Relaxed structures: In7GaAs8

In In7GaAs8, one As atom in 16 (next to 4 In) was replaced by P or Te. All runs used one cell of 32 atoms, in which the atoms and the lattice relaxed.

In7GaAs8 (I-4m2), relaxed in r2SCAN (VASP):
{"group": "I-4m2", "cell": {"a": 8.572, "c": 12.087}, "sites": [["As", "8i", 0, 0.2399, 0.1199], ["As", "8i", 0, 0.2499, 0.625], ["Ga", "2a", 0, 0, 0], ["In", "2b", 0, 0, 0.5], ["In", "4f", 0, 0.5, 0.0003], ["In", "8h", 0.2496, 0.2504, 0.25]]}

P substituting for As (next to 4 In) in In7GaAs8 (I-4m2), 1 in 16, relaxed in r2SCAN (VASP):
32
Lattice="0 -6.0476 -6.0476 0.0002 -6.0474 6.0474 -12.0615 0.0002 -0.0002" pbc="T T T"
As -10.602 -4.607 -4.594
As -4.536 -4.547 -4.539
In -9.009 -6.074 -3.054
In -3.017 -6.052 -3.024
In -12.048 -3.027 -3.02
In -6.034 -3.024 -3.023
As -10.541 -7.557 -1.522
As -4.597 -7.499 -1.461
As -7.481 -4.596 -1.452
As -1.508 -4.536 -1.512
As -4.536 -1.509 -1.5
As -10.602 -1.453 -1.441
In -9.045 -9.073 0.002
In -3.026 -9.076 -0.01
In -12.05 -6.043 -0.004
Ga -6.032 -6.044 -0.004
In -9.009 -2.994 0.026
In -3.017 -3.023 0.005
Ga -12.056 -0.001 0.001
In -6.069 -0.031 0.031
As -7.477 -7.497 1.45
As -1.509 -7.559 1.511
As -4.597 -4.586 1.452
As -10.541 -4.525 1.509
P -7.539 -1.512 1.512
As -1.445 -1.451 1.451
In -9.045 -6.05 3.025
In -3.026 -6.038 3.028
In -6.064 -2.994 2.994
In -0.003 -3.024 3.024
As -7.533 -4.536 4.536
As -1.446 -4.598 4.598

P substituting for As (next to 4 In) in In7GaAs8 (I-4m2), 1 in 16, relaxed in PBEsol (VASP):
32
Lattice="0 -6.0361 -6.0361 -0.0015 -6.0376 6.0376 -12.0154 -0.0015 0.0015" pbc="T T T"
As -10.561 -4.599 -4.584
As -4.518 -4.539 -4.53
In -8.974 -6.063 -3.048
In -3.006 -6.045 -3.017
In -11.998 -3.023 -3.013
In -6.014 -3.02 -3.016
As -10.5 -7.545 -1.519
As -4.581 -7.487 -1.458
As -1.502 -4.527 -1.509
As -4.518 -1.506 -1.497
As -7.454 -4.588 -1.448
As -10.561 -1.452 -1.437
In -9.012 -9.059 0.008
In -3.017 -9.06 -0.011
In -12.005 -6.035 -0.001
Ga -6.011 -6.034 -0.002
In -8.974 -2.988 0.027
In -3.006 -3.019 0.009
Ga -12.012 -0.003 0.003
In -6.048 -0.034 0.034
As -7.45 -7.486 1.45
As -1.441 -1.449 1.449
As -1.504 -7.546 1.51
As -4.581 -4.578 1.451
As -10.5 -4.518 1.509
P -7.511 -1.511 1.511
In -9.012 -6.044 3.023
In -3.017 -6.026 3.024
In -6.04 -2.988 2.988
In -0.006 -3.02 3.02
As -7.505 -4.529 4.529
As -1.442 -4.59 4.59

Te substituting for As (next to 4 In) in In7GaAs8 (I-4m2), 1 in 16, relaxed in r2SCAN (VASP):
32
Lattice="0 -6.1147 -6.1147 -0.0098 -6.1097 6.1097 -12.1884 -0.0098 0.0098" pbc="T T T"
In -3.026 -6.129 -3.057
In -9.294 -5.987 -2.936
As -10.698 -7.67 -1.499
As -7.542 -4.651 -1.463
As -1.525 -4.585 -1.53
As -4.6 -7.561 -1.444
In -9.294 -3.178 -0.128
In -9.144 -9.164 0.031
In -3.029 -9.167 -0.003
Ga -6.097 -6.136 0.021
In -0.03 -6.121 0.006
In -3.026 -3.058 0.015
Ga -0.023 -0.003 0.003
As -10.776 -10.74 1.444
As -4.6 -4.67 1.447
As -7.568 -7.581 1.466
As -1.534 -7.641 1.526
Te -7.621 -1.537 1.537
As -1.459 -1.462 1.462
As -4.55 -10.672 1.552
As -10.698 -4.616 1.555
In -6.131 -9.159 3.044
In -0.03 -9.162 3.047
In -9.144 -6.146 3.05
In -3.029 -6.112 3.052
In -0.027 -3.053 3.053
In -5.926 -3.183 3.183
As -4.55 -7.666 4.558
As -10.776 -7.559 4.625
As -7.652 -4.585 4.585
As -1.463 -4.646 4.646
In -5.958 -5.998 5.998

Te substituting for As (next to 4 In) in In7GaAs8 (I-4m2), 1 in 16, relaxed in PBEsol (VASP):
32
Lattice="0 -6.0944 -6.0944 -0.0093 -6.0931 6.0931 -12.1379 -0.0093 0.0093" pbc="T T T"
As -4.52 -4.548 -4.542
In -3.014 -6.111 -3.045
In -9.253 -5.968 -2.928
As -10.653 -7.648 -1.493
As -7.506 -4.635 -1.459
As -1.517 -4.571 -1.523
As -4.52 -1.553 -1.547
As -4.581 -7.536 -1.437
In -9.253 -3.166 -0.126
In -9.106 -9.136 0.036
In -3.019 -9.14 -0.002
Ga -6.076 -6.116 0.022
In -0.026 -6.102 0.008
In -3.014 -3.049 0.017
Ga -0.024 -0.003 0.003
As -10.731 -10.707 1.442
As -4.581 -4.657 1.441
As -7.535 -7.559 1.465
As -1.527 -7.618 1.524
Te -7.589 -1.533 1.533
As -1.454 -1.46 1.46
As -10.653 -4.601 1.553
In -6.103 -9.131 3.037
In -0.028 -9.136 3.041
In -9.106 -6.13 3.042
In -3.019 -6.092 3.046
In -0.029 -3.045 3.045
In -5.904 -3.171 3.171
As -10.731 -7.536 4.612
As -7.623 -4.572 4.572
As -1.458 -4.632 4.632
In -5.936 -5.983 5.983
